Orthorhombic Fe2PtNi5 from first principles

The starting structure is that of Ni3Fe (Pm-3m), with 1/6 of the Ni replaced by Pt in one ordered arrangement.

How was it computed?
The geometry is from PBEsol (VASP, 450 eV cutoff) under symmetry constraints. Values from the machine-learned potential PET-OMat-S follow a separate relaxation.

Computing times, on virtual CPUs of a shared server
Method | k-points | One run
PBEsol (VASP) | 9×9×2 | 4 min on 16 CPUs
PET-OMat-S | n/a | under 1 s on 1 CPU
One run is the wall time to compute the 16-atom cell from scratch, at fixed geometry with those k-points, plus any analysis of its bands, orbitals and charges, which differs between methods.

The spins were started parallel, and another order may lie lower. The k-mesh alone can make changes of about 3% in the density of states, so its trend here is hardly resolved.

Where are the atoms?
data_Fe2PtNi5
_symmetry_space_group_name_H-M 'Pmm2'
_symmetry_Int_Tables_number 25
_cell_length_a 3.57
_cell_length_b 3.57
_cell_length_c 14.162
_cell_angle_alpha 90
_cell_angle_beta 90
_cell_angle_gamma 90
loop_
_atom_site_label
_atom_site_fract_x
_atom_site_fract_y
_atom_site_fract_z
Fe1 0 0 0.0028
Fe2 0 0 0.2523
Fe3 0 0 0.4915
Fe4 0 0 0.7535
Ni1 0 0.5 0.133
Ni2 0.5 0 0.133
Ni3 0 0.5 0.3725
Ni4 0.5 0.5 0.2529
Ni5 0.5 0 0.3723
Ni6 0 0.5 0.6222
Ni7 0.5 0.5 0.4927
Ni8 0 0.5 0.8723
Ni9 0.5 0.5 0.7517
Ni10 0.5 0 0.8724
Pt1 0.5 0.5 0.0027
Pt2 0.5 0 0.6223

What does the calculation predict?
Property | PBEsol | PET-OMat-S
Formation energy (eV/atom) | −0.109 | −0.123
Spin moment per atom (μB) | 1.17 | n/a
Volume per atom (Å³) | 11.28 | 11.72
Bulk modulus (GPa) | n/a | 148

It has no band gap in PBEsol, and the states at the Fermi level are mainly Ni d and Fe d.

What is known of its stability?
At 0 K, PET-OMat-S finds no imaginary vibration in a supercell of 64 atoms.